Relaxed structures: YScTl2Se4

The Sc and Y atoms of YScTl2Se4 were arranged in different patterns on the sites that they share. All patterns used one cell of 24 atoms with 6 of these sites, and the atoms and the lattice relaxed.

YScTl2Se4 (P-1), P2/m order, relaxed in PBEsol (GPAW):
{"group": "P-1", "cell": {"a": 3.999, "b": 6.931, "c": 7.928, "alpha": 73.12, "beta": 89.97, "gamma": 89.95}, "sites": [["Sc", "1g", 0, 0.5, 0.5], ["Se", "2i", 0, 0.7531, 0.7061], ["Se", "2i", 0.5, 0.2776, 0.7007], ["Tl", "1a", 0, 0, 0], ["Tl", "1e", 0.5, 0.5, 0], ["Y", "1f", 0.5, 0, 0.5]]}

YScTl2Se4 (P1), relaxed in PBEsol (GPAW):
24
Lattice="6.9344 -4.0003 -0.0014 -2.3108 4.001 7.5886 -6.9203 -7.9897 -0.0035" pbc="T T T"
Tl 0.013 -7.995 0.021
Tl -3.497 -6.054 0.011
Tl 3.468 -2.004 0.016
Tl -0.04 -0.062 0.015
Se 1.218 -5.905 2.215
Se -2.304 -3.988 2.166
Se -2.332 -8.064 2.266
Se -5.828 -6.082 2.257
Se 4.581 -3.928 2.288
Se 1.245 -1.995 2.29
Y -1.142 -6.007 3.784
Y -4.635 -4.009 3.782
Sc 2.337 -3.962 3.808
Y -1.134 -1.966 3.808
Sc 5.755 -2.013 3.784
Sc 2.316 -0.021 3.788
Se -6.986 -4.083 5.35
Se 3.469 -1.993 5.261
Se 0.056 0.089 5.303
Se -3.49 -6.068 5.355
Se 0.093 -3.991 5.377
Se -3.504 -1.927 5.374
Tl 1.198 -1.93 7.551
Tl -2.269 0.067 7.552
